Relaxed structures: Al2O3

The amount of N in strained Al2O3 was varied, by putting it in place of one O atom (site 2 of 3) in cells of 35, 20 and 10 atoms. In each cell the atoms and the lattice normal to the strained plane relaxed.

Al2O3 (R3m), under -2% of biaxial strain in the (0001) plane, relaxed in PBE (VASP):
{"group": "R3m", "cell": {"a": 2.98, "c": 17.654}, "sites": [["Al", "3a", 0, 0, 0.307], ["Al", "3a", 0, 0, 0.8069], ["O", "3a", 0, 0, 0.1937], ["O", "3a", 0, 0, 0.4175], ["O", "3a", 0, 0, 0.9719]]}

N substituting for O (site 2 of 3) in Al2O3 (R3m), under -2% of biaxial strain in the (0001) plane, 4.76% N, spin-polarized, relaxed in PBE (VASP):
{"group": "R3", "cell": {"a": 7.883, "c": 17.88}, "sites": [["Al", "3a", 0, 0, 0.0498], ["Al", "3a", 0, 0, 0.5717], ["Al", "9b", 0.0478, 0.2423, 0.72], ["Al", "9b", 0.0503, 0.2411, 0.2166], ["Al", "9b", 0.1393, 0.7141, 0.05], ["Al", "9b", 0.1422, 0.7148, 0.5483], ["N", "3a", 0, 0, 0.4276], ["O", "3a", 0, 0, 0.6697], ["O", "3a", 0, 0, 0.8866], ["O", "9b", 0.0463, 0.2354, 0.1061], ["O", "9b", 0.0475, 0.2304, 0.5483], ["O", "9b", 0.052, 0.2502, 0.327], ["O", "9b", 0.1425, 0.7164, 0.6633], ["O", "9b", 0.1435, 0.7121, 0.4404], ["O", "9b", 0.1447, 0.7164, 0.8851]]}

N substituting for O (site 2 of 3) in Al2O3 (R3m), under -2% of biaxial strain in the (0001) plane, 8.33% N, spin-polarized, relaxed in PBE (VASP) (doubtful):
20
Lattice="5.9591 0 -0.0064 -2.9796 5.1608 -0.0232 -2.986 1.6898 6.0128" pbc="T T T"
Al 2.958 1.734 0.179
Al 1.456 4.298 0.438
Al -0.033 1.694 0.517
Al -1.5 4.298 0.524
O -3.007 5.127 0.543
O -0.017 5.214 0.518
O -1.548 2.562 0.585
O 1.493 2.563 0.568
O -0.042 1.694 2.534
O -1.465 4.327 2.502
O 1.453 4.291 2.511
O 2.935 1.751 2.666
Al 1.417 2.557 3.386
Al -1.523 2.571 3.493
Al -3.018 5.126 3.496
Al -0.013 5.194 3.464
O 0.02 3.433 4.413
O -4.472 5.975 4.517
O -1.532 5.992 4.514
N -2.856 3.472 4.583

N substituting for O (site 2 of 3) in Al2O3 (R3m), under -2% of biaxial strain in the (0001) plane, 16.7% N, spin-polarized, relaxed in PBE (VASP) (doubtful):
10
Lattice="-2.9796 0 0 -1.4898 2.5804 0 1.4898 -0.8601 -12.1195" pbc="T T T"
Al -1.49 0.86 -11.757
O -2.98 1.72 -11.599
O -1.49 0.86 -9.633
Al -2.98 1.72 -8.731
N 0 0 -7.54
Al 0 0 -5.584
O -1.49 0.86 -5.407
O 0 0 -3.441
Al -1.49 0.86 -2.559
O -2.98 1.72 -1.509
